Relaxed structures: Sn5Se4Te

In Sn5Se4Te, every Sn atom was replaced by Mg, Zn or Cd. Each began in the structure of Sn5Se4Te, and the atoms and the lattice relaxed within its symmetry.

Sn5Se4Te (I4/mmm), relaxed in TPSS (VASP):
{"group": "I4/mmm", "cell": {"a": 4.327, "c": 30.514}, "sites": [["Se", "4e", 0, 0, 0.1005], ["Se", "4e", 0, 0, 0.2985], ["Sn", "2a", 0, 0, 0], ["Sn", "4e", 0, 0, 0.1999], ["Sn", "4e", 0, 0, 0.3963], ["Te", "2b", 0, 0, 0.5]]}

Mg5Se4Te (I4/mmm), relaxed in PBEsol (VASP):
{"group": "I4/mmm", "cell": {"a": 3.935, "c": 27.652}, "sites": [["Mg", "2a", 0, 0, 0], ["Mg", "4e", 0, 0, 0.2001], ["Mg", "4e", 0, 0, 0.3941], ["Se", "4e", 0, 0, 0.1025], ["Se", "4e", 0, 0, 0.298], ["Te", "2b", 0, 0, 0.5]]}

Zn5Se4Te (I4/mmm), unstable to distortion according to a learned potential, relaxed in PBEsol (VASP):
{"group": "I4/mmm", "cell": {"a": 3.788, "c": 26.889}, "sites": [["Se", "4e", 0, 0, 0.1033], ["Se", "4e", 0, 0, 0.2981], ["Te", "2b", 0, 0, 0.5], ["Zn", "2a", 0, 0, 0], ["Zn", "4e", 0, 0, 0.2001], ["Zn", "4e", 0, 0, 0.3933]]}

Cd5Se4Te (I4/mmm), unstable to distortion according to a learned potential, relaxed in PBEsol (VASP):
{"group": "I4/mmm", "cell": {"a": 4.039, "c": 28.645}, "sites": [["Cd", "2a", 0, 0, 0], ["Cd", "4e", 0, 0, 0.2], ["Cd", "4e", 0, 0, 0.3944], ["Se", "4e", 0, 0, 0.1024], ["Se", "4e", 0, 0, 0.2983], ["Te", "2b", 0, 0, 0.5]]}

Cd5Se4Te (I4/mmm), unstable to distortion according to a learned potential, relaxed in TPSS (VASP):
{"group": "I4/mmm", "cell": {"a": 4.096, "c": 29.06}, "sites": [["Cd", "2a", 0, 0, 0], ["Cd", "4e", 0, 0, 0.1999], ["Cd", "4e", 0, 0, 0.394], ["Se", "4e", 0, 0, 0.1022], ["Se", "4e", 0, 0, 0.2982], ["Te", "2b", 0, 0, 0.5]]}

Cd5Se4Te (I4/mmm), held on the lattice of Sn5Se4Te, relaxed in r2SCAN (VASP):
{"group": "I4/mmm", "cell": {"a": 4.311, "c": 30.43}, "sites": [["Cd", "2a", 0, 0, 0], ["Cd", "4e", 0, 0, 0.2007], ["Cd", "4e", 0, 0, 0.3891], ["Se", "4e", 0, 0, 0.1077], ["Se", "4e", 0, 0, 0.2969], ["Te", "2b", 0, 0, 0.5]]}

Cd5Se4Te (I4/mmm), held on the lattice of Sn5Se4Te, relaxed in PBEsol (VASP):
{"group": "I4/mmm", "cell": {"a": 4.26, "c": 30.081}, "sites": [["Cd", "2a", 0, 0, 0], ["Cd", "4e", 0, 0, 0.2003], ["Cd", "4e", 0, 0, 0.3907], ["Se", "4e", 0, 0, 0.1064], ["Se", "4e", 0, 0, 0.2974], ["Te", "2b", 0, 0, 0.5]]}
